Trigonal Sb3Al3PAs5 from first principles

This crystal was modelled from In3Al3PAs5 (P3m1; itself made from InAs by substitution) by replacing In by Sb.

Method
The geometry is from PBE (VASP, 450 eV cutoff) under symmetry constraints. Values from the machine-learned potential PET-OMat-S follow a separate relaxation.

Computing times, on virtual CPUs of a shared server
Method | k-points | One run
PBE (VASP) | 8×8×2 | 4 min on 1 CPU
PET-OMat-S | n/a | under 1 s on 1 CPU
One run is the wall time to compute the 12-atom cell from scratch, at fixed geometry with those k-points, plus any analysis of its bands, orbitals and charges, which differs between methods.

The cell's proportions changed by 26% as it relaxed. A machine-learned potential finds that this structure, once disturbed, distorts and gains at least 70 meV per atom. The density of states is a broadened average over interpolated bands, and can be 20% or more from the value at the Fermi level itself. The formation energy's elemental references include orthorhombic P.

Structure
The crystal is trigonal (P3m1). Its primitive cell in POSCAR format:
Sb3Al3PAs5
1.0
4.0041 0 0
-2.0021 3.4677 0
0 0 24.9506
Al P As Sb
3 1 5 3
Direct
0 0 0.1668
0 0 0.5046
0 0 0.8399
0 0 0.9401
0 0 0.2723
0.6667 0.3333 0.1379
0 0 0.6102
0.6667 0.3333 0.4758
0.6667 0.3333 0.8102
0.6667 0.3333 0.9935
0.6667 0.3333 0.3309
0.6667 0.3333 0.6689

Properties
Method | Formation energy (eV/atom) | Volume per atom (Å³) | Density of states within 0.4 eV of E_F (states/eV per atom)
PBE | −0.059 | 28.87 | 0.18
PET-OMat-S | −0.047 | 28.95 | n/a

It has no band gap in PBE, and the states at the Fermi level are mainly As p and Sb p. Local-orbital LDA in the program CP2K disagrees on the volume per atom, giving 26.75 Å³.

Stability
At 0 K, PET-OMat-S finds a vibration that is very soft or unstable.